Computed properties of In2BNAs2 (P3m1)

This crystal was built from In2GaPAs2 (P3m1; itself made from InAs by substitution) by replacing P by N, then replacing Ga by B.

The geometry is from PBE (VASP, 520 eV cutoff) under symmetry constraints. Values from the machine-learned potential PET-MAD-S 1.6 follow a separate relaxation.

Computing times, on virtual CPUs of a shared server
Method | k-points | One run
PBE (VASP) | 10×10×4 | 4.4 min on 1 CPU
r2SCAN (VASP) | 10×10×4 | 13 min on 1 CPU
PET-MAD-S 1.6 | n/a | under 1 s on 1 CPU
One run is the wall time to compute the 6-atom cell from scratch, at fixed geometry with those k-points, plus any analysis of its bands, orbitals and charges, which differs between methods.

The density of states is a broadened average over interpolated bands, and can be 20% or more from the value at the Fermi level itself.

The crystal is trigonal (P3m1). Its primitive cell in extended XYZ format, in Å:
6
Lattice="1.8791 -3.2546 0 -3.7581 0 0 0 0 -9.6249" pbc="T T T"
N -1.879 -1.085 -5.975
B -1.879 -1.085 -4.474
As 0 0 -9.343
As 0 -2.17 -3.717
In 0 -2.17 -1.086
In 0 0 -6.687

At 0 K, PET-MAD-S 1.6 finds no imaginary vibration in a supercell of 24 atoms. In PBE it is unstable against its elements.

Property | Method and value
Formation energy (eV/atom) | PBE gives 0.096, PET-MAD-S 1.6 gives −0.028
Volume per atom (Å³) | PBE gives 19.62, PET-MAD-S 1.6 gives 18.85
Bulk modulus (GPa) | PET-MAD-S 1.6 gives 81
Density of states at E_F (states/eV per atom) | PBE gives 0.13

It has no band gap in PBE.